Relaxed structures: Pb3MgSe4

A uniaxial stress strained Pb3MgSe4 along [1-100]. Positive strain is tensile. Indices refer to the conventional cell of the ordered crystal (R-3m). The atoms and the rest of the lattice relaxed, so that the only stress is the imposed one.

Pb3MgSe4 (R-3m), relaxed in r2SCAN (VASP):
{"group": "R-3m", "cell": {"a": 4.231, "c": 42.107}, "sites": [["Mg", "3b", 0, 0, 0.5], ["Pb", "3a", 0, 0, 0], ["Pb", "6c", 0, 0, 0.2459], ["Se", "6c", 0, 0, 0.1325], ["Se", "6c", 0, 0, 0.3771]]}

Pb3MgSe4 (R-3m), -1.5% uniaxial strain along [1-100], relaxed in r2SCAN (VASP):
{"group": "C2/m", "cell": {"a": 7.219, "b": 4.25, "c": 14.297, "beta": 99.39}, "sites": [["Mg", "2d", 0, 0.5, 0.5], ["Pb", "2a", 0, 0, 0], ["Pb", "4i", 0.2445, 0, 0.7377], ["Se", "4i", 0.1219, 0.5, 0.8687], ["Se", "4i", 0.1354, 0, 0.3977]]}

Pb3MgSe4 (R-3m), -1.5% uniaxial strain along [1-100], relaxed in PBEsol (VASP):
{"group": "C2/m", "cell": {"a": 7.16, "b": 4.214, "c": 14.11, "beta": 99.38}, "sites": [["Mg", "2d", 0, 0.5, 0.5], ["Pb", "2a", 0, 0, 0], ["Pb", "4i", 0.2448, 0, 0.738], ["Se", "4i", 0.1222, 0.5, 0.8688], ["Se", "4i", 0.1345, 0, 0.3973]]}

Pb3MgSe4 (R-3m), -0.75% uniaxial strain along [1-100], relaxed in r2SCAN (VASP):
{"group": "C2/m", "cell": {"a": 7.274, "b": 4.241, "c": 14.272, "beta": 99.64}, "sites": [["Mg", "2d", 0, 0.5, 0.5], ["Pb", "2a", 0, 0, 0], ["Pb", "4i", 0.2452, 0, 0.7377], ["Se", "4i", 0.1224, 0.5, 0.8687], ["Se", "4i", 0.134, 0, 0.3977]]}

Pb3MgSe4 (R-3m), -0.75% uniaxial strain along [1-100], relaxed in PBEsol (VASP):
{"group": "C2/m", "cell": {"a": 7.215, "b": 4.205, "c": 14.082, "beta": 99.66}, "sites": [["Mg", "2d", 0, 0.5, 0.5], ["Pb", "2a", 0, 0, 0], ["Pb", "4i", 0.2454, 0, 0.7381], ["Se", "4i", 0.1225, 0.5, 0.8688], ["Se", "4i", 0.1335, 0, 0.3973]]}

Pb3MgSe4 (R-3m), +0.75% uniaxial strain along [1-100], relaxed in r2SCAN (VASP):
{"group": "C2/m", "cell": {"a": 7.383, "b": 4.222, "c": 14.221, "beta": 100.08}, "sites": [["Mg", "2d", 0, 0.5, 0.5], ["Pb", "2a", 0, 0, 0], ["Pb", "4i", 0.2466, 0, 0.7378], ["Se", "4i", 0.1234, 0.5, 0.8687], ["Se", "4i", 0.1309, 0, 0.3976]]}

Pb3MgSe4 (R-3m), +0.75% uniaxial strain along [1-100], relaxed in PBEsol (VASP):
{"group": "C2/m", "cell": {"a": 7.324, "b": 4.189, "c": 14.025, "beta": 100.18}, "sites": [["Mg", "2d", 0, 0.5, 0.5], ["Pb", "2a", 0, 0, 0], ["Pb", "4i", 0.2466, 0, 0.7381], ["Se", "4i", 0.1233, 0.5, 0.8688], ["Se", "4i", 0.1313, 0, 0.3972]]}

Pb3MgSe4 (R-3m), +1.5% uniaxial strain along [1-100], relaxed in r2SCAN (VASP):
{"group": "C2/m", "cell": {"a": 7.438, "b": 4.212, "c": 14.195, "beta": 100.27}, "sites": [["Mg", "2d", 0, 0.5, 0.5], ["Pb", "2a", 0, 0, 0], ["Pb", "4i", 0.2472, 0, 0.7379], ["Se", "4i", 0.1241, 0.5, 0.8687], ["Se", "4i", 0.129, 0, 0.3975]]}

Pb3MgSe4 (R-3m), +1.5% uniaxial strain along [1-100], relaxed in PBEsol (VASP):
{"group": "C2/m", "cell": {"a": 7.378, "b": 4.181, "c": 13.995, "beta": 100.41}, "sites": [["Mg", "2d", 0, 0.5, 0.5], ["Pb", "2a", 0, 0, 0], ["Pb", "4i", 0.2472, 0, 0.7382], ["Se", "4i", 0.1238, 0.5, 0.8688], ["Se", "4i", 0.13, 0, 0.3972]]}

Pb3MgSe4 (R-3m), +1.5% uniaxial strain along [1-100], other dimensions held, relaxed in r2SCAN (VASP):
{"group": "C2/m", "cell": {"a": 7.438, "b": 4.231, "c": 14.253, "beta": 100.02}, "sites": [["Mg", "2d", 0, 0.5, 0.5], ["Pb", "2a", 0, 0, 0], ["Pb", "4i", 0.2469, 0, 0.738], ["Se", "4i", 0.1239, 0.5, 0.8688], ["Se", "4i", 0.1293, 0, 0.3974]]}

Pb3MgSe4 (R-3m), +1.5% uniaxial strain along [1-100], other dimensions held, relaxed in PBEsol (VASP):
{"group": "C2/m", "cell": {"a": 7.378, "b": 4.197, "c": 14.06, "beta": 100.07}, "sites": [["Mg", "2d", 0, 0.5, 0.5], ["Pb", "2a", 0, 0, 0], ["Pb", "4i", 0.2471, 0, 0.7383], ["Se", "4i", 0.1238, 0.5, 0.8689], ["Se", "4i", 0.1298, 0, 0.3971]]}
